Relaxed structures: Zn2V2O7

Biaxial strain was applied to Zn2V2O7 in the (001) plane. Positive strain is tensile. The atoms and the rest of the lattice relaxed, so that the only stress is the imposed one.

Zn2V2O7 (C2/c), +1% biaxial strain in the (001) plane, relaxed in r2SCAN:
{"group": "C2/c", "cell": {"a": 7.542, "b": 8.346, "c": 10.043, "beta": 112.02}, "sites": [["O", "4e", 0, 0.3142, 0.25], ["O", "8f", 0.1108, 0.0984, 0.6035], ["O", "8f", 0.2187, 0.2696, 0.862], ["O", "8f", 0.222, 0.4155, 0.6147], ["V", "8f", 0.2413, 0.2553, 0.2943], ["Zn", "8f", 0.175, 0.0752, 0.9781]]}

Zn2V2O7 (C2/c), +1% biaxial strain in the (001) plane, relaxed in PBEsol:
{"group": "C2/c", "cell": {"a": 7.604, "b": 8.326, "c": 10.03, "beta": 111.85}, "sites": [["O", "4e", 0, 0.3196, 0.25], ["O", "8f", 0.1113, 0.0993, 0.6029], ["O", "8f", 0.222, 0.2694, 0.863], ["O", "8f", 0.2314, 0.4151, 0.6175], ["V", "8f", 0.2377, 0.2572, 0.2935], ["Zn", "8f", 0.1707, 0.0766, 0.9766]]}

Zn2V2O7 (C2/c), +2% biaxial strain in the (001) plane, relaxed in r2SCAN:
{"group": "C2/c", "cell": {"a": 7.616, "b": 8.429, "c": 9.981, "beta": 112.35}, "sites": [["O", "4e", 0, 0.4336, 0.75], ["O", "8f", 0.1097, 0.0189, 0.6376], ["O", "8f", 0.1381, 0.3353, 0.1153], ["O", "8f", 0.2412, 0.3507, 0.602], ["V", "8f", 0.1942, 0.4943, 0.7052], ["Zn", "8f", 0.0542, 0.1742, 0.4771]]}

Zn2V2O7 (C2/c), +2% biaxial strain in the (001) plane, relaxed in PBEsol:
{"group": "C2/c", "cell": {"a": 7.68, "b": 8.408, "c": 9.974, "beta": 112.36}, "sites": [["O", "4e", 0, 0.3212, 0.75], ["O", "8f", 0.1112, 0.1013, 0.1016], ["O", "8f", 0.2255, 0.2685, 0.3634], ["O", "8f", 0.2358, 0.4141, 0.1176], ["V", "8f", 0.2356, 0.2575, 0.7941], ["Zn", "8f", 0.1688, 0.0771, 0.4755]]}

Zn2V2O7 (C2/c), +3% biaxial strain in the (001) plane, relaxed in r2SCAN:
{"group": "C2/c", "cell": {"a": 7.691, "b": 8.512, "c": 9.908, "beta": 112.59}, "sites": [["O", "4e", 0, 0.0681, 0.75], ["O", "8f", 0.1127, 0.4818, 0.6372], ["O", "8f", 0.1339, 0.1637, 0.1155], ["O", "8f", 0.2401, 0.1474, 0.6007], ["V", "8f", 0.1916, 0.0061, 0.7046], ["Zn", "8f", 0.055, 0.3262, 0.476]]}

Zn2V2O7 (C2/c), +3% biaxial strain in the (001) plane, relaxed in PBEsol:
{"group": "C2/c", "cell": {"a": 7.755, "b": 8.491, "c": 9.921, "beta": 112.92}, "sites": [["O", "4e", 0, 0.3222, 0.25], ["O", "8f", 0.1112, 0.1033, 0.6004], ["O", "8f", 0.2288, 0.2678, 0.8638], ["O", "8f", 0.2398, 0.4134, 0.6178], ["V", "8f", 0.2337, 0.2577, 0.2947], ["Zn", "8f", 0.1669, 0.0775, 0.9744]]}

Zn2V2O7 (C2/c), +3% biaxial strain in the (001) plane, other dimensions held, relaxed in r2SCAN:
{"group": "C2/c", "cell": {"a": 7.691, "b": 8.512, "c": 10.139, "beta": 112.17}, "sites": [["O", "4e", 0, 0.3231, 0.25], ["O", "8f", 0.1123, 0.1041, 0.6019], ["O", "8f", 0.2293, 0.2676, 0.8638], ["O", "8f", 0.2419, 0.4127, 0.6212], ["V", "8f", 0.2348, 0.2574, 0.2932], ["Zn", "8f", 0.1686, 0.0773, 0.9757]]}

Zn2V2O7 (C2/c), +3% biaxial strain in the (001) plane, other dimensions held, relaxed in PBEsol:
{"group": "C2/c", "cell": {"a": 7.755, "b": 8.491, "c": 10.129, "beta": 111.99}, "sites": [["O", "4e", 0, 0.3266, 0.75], ["O", "8f", 0.1132, 0.1049, 0.1018], ["O", "8f", 0.2327, 0.2673, 0.3649], ["O", "8f", 0.2498, 0.4125, 0.1235], ["V", "8f", 0.2316, 0.2587, 0.7924], ["Zn", "8f", 0.1645, 0.0787, 0.474]]}
